Crystal record: Ca2Rh3Al (R-3m)

The starting structure is a calculated one from the Alexandria database (agm005694489).

Structure relaxed by r2SCAN in our DFT code. Relaxed separately: PBEsol (our DFT code).

Computing times, on virtual CPUs of a shared Intel Xeon server
Method | k-points | One run
r2SCAN (our DFT code) | 8×8×8 | 2.7 min on 1 CPU
PBEsol (our DFT code) | 8×8×8 | 75 s on 1 CPU
OFR2 (VASP) | 8×8×8 | not given
LAK (VASP) | 8×8×8 | not given
HSE06 (our DFT code) | 7×7×7 | 3.7 min on 4 CPUs
PBEsol+DMFT (w2dynamics) | 8×8×8 | not given
One run is the wall time to compute the 6-atom cell from scratch, at fixed geometry with those k-points, plus any analysis of its bands, orbitals and charges, which differs between methods. DMFT's k-points and times are for primitive cells, which can have fewer atoms, and one run covers its bands and all the iterations of its loop.

The plasma energy is the unscreened one, from the bands' slopes on the Fermi surface, which was sampled on a fine grid of its own, and not on the k-mesh. It is not the plasmon's energy, which is shifted by transitions between bands. Among metals that have been measured, Drude fits to optical data mostly come within 10% of such values for simple and noble metals. They are up to about 40% lower for transition metals and their compounds, and lower still for strongly correlated ones. The mean over directions is a root mean square. The resistivity is only the part that phonons cause in a perfect, ordered crystal, by the Boltzmann equation with harmonic phonons and no thermal expansion. In tests, half of 74 compounds measured 1.1 to 2 times r2SCAN's value, or 1.2 to 2.1 times PBEsol's, in part from their defects. A quarter measured more, carbides often several times as much, and a few about a third less than was computed. The mean over directions is the inverse of the mean conductivity, and is near a polycrystal's value.

The crystal is trigonal, R-3m (No. 166, hexagonal axes), with a = 5.552 Å, c = 11.964 Å. Its sites are Al 3a (0, 0, 0); Ca 6c (0, 0, 0.3727); Rh 9d (0, 1/2, 1/2).

Formation energy (eV/atom): r2SCAN gives −0.652, PBEsol gives −0.583
Volume per atom (Å³): r2SCAN gives 17.74, PBEsol gives 17.40
Resistivity from phonons at 300 K (mean over directions), in μΩ cm: r2SCAN gives 26.1, PBEsol gives 27.5
Drude plasma energy (mean over directions), in eV: r2SCAN gives 3.85, PBEsol gives 3.76

It has no band gap in r2SCAN, and the states at the Fermi level are mainly Rh d. It has none in HSE06 either. Dynamical mean-field theory (PBEsol+DMFT in w2dynamics; U = 4.5 eV and J = 0.67 eV on Rh d) describes the paramagnet at 600 K. Such results depend on U and J. The paramagnet is a Fermi liquid. It has a mass enhancement of 1.1 and no large unscreened d moment.

At 0 K, r2SCAN finds no imaginary vibration in a supercell of 48 atoms.